Monoclinic In3GaP3Sb from first principles

The starting structure is that of InP (F-43m), with 1/4 of the P replaced by Sb and 1/4 of the In replaced by Ga in one ordered arrangement.

Method
The geometry is from PBEsol (VASP, 450 eV cutoff) under symmetry constraints. Values from the machine-learned potential PET-MAD-S 1.6 follow a separate relaxation.

Computing times, on virtual CPUs of a shared server
Method | k-points | One run
PBEsol (VASP) | 4×6×4 | not given
rSCAN (GPAW) | 4×6×4 | 3.7 min on 6 CPUs
HSE06 (VASP) | 2×3×2 | not given
PET-MAD-S 1.6 | n/a | under 1 s on 1 CPU
One run is the wall time to compute the 8-atom cell from scratch, at fixed geometry with those k-points, plus any analysis of its bands, orbitals and charges, which differs between methods.

The formation energy's elemental references include orthorhombic P. The hardness isn't simulated, but is estimated as 0.151 times the shear modulus, by Teter's empirical rule. In tests on known covalent crystals, that was typically within 20% of the measured hardness, and at times 50% off. It leaves out the hardening of real samples by alloying, dopants and other defects.

Properties
Property | Method and value
Formation energy (eV/atom) | PBEsol gives −0.142, PET-MAD-S 1.6 gives −0.292
Volume per atom (Å³) | PBEsol gives 26.16, PET-MAD-S 1.6 gives 26.43
Bulk modulus (GPa) | PBEsol gives 61, PET-MAD-S 1.6 gives 59
Vickers hardness estimate (GPa) | PBEsol gives 4.5, PET-MAD-S 1.6 gives 4.4

It has no band gap in PBEsol. SCAN in the program VASP has no result, as its relaxation didn't settle in 14 steps. The tight-binding model GFN1-xTB has no result, as it failed a test of convergence.

Stability
At 0 K, PBEsol finds no imaginary vibration at the zone centre.

Structure
data_In3GaP3Sb
_symmetry_space_group_name_H-M 'Pm'
_symmetry_Int_Tables_number 6
_cell_length_a 7.269
_cell_length_b 4.178
_cell_length_c 7.306
_cell_angle_alpha 90
_cell_angle_beta 109.39
_cell_angle_gamma 90
loop_
_atom_site_label
_atom_site_fract_x
_atom_site_fract_y
_atom_site_fract_z
P1 0.3597 0.5 0.6218
P2 0.3768 0 0.128
P3 0.8841 0 0.614
Ga1 0.0089 0.5 0.5195
In1 0.0121 0 0.9819
In2 0.4809 0.5 0.9921
In3 0.4983 0 0.5014
Sb1 0.8792 0.5 0.1412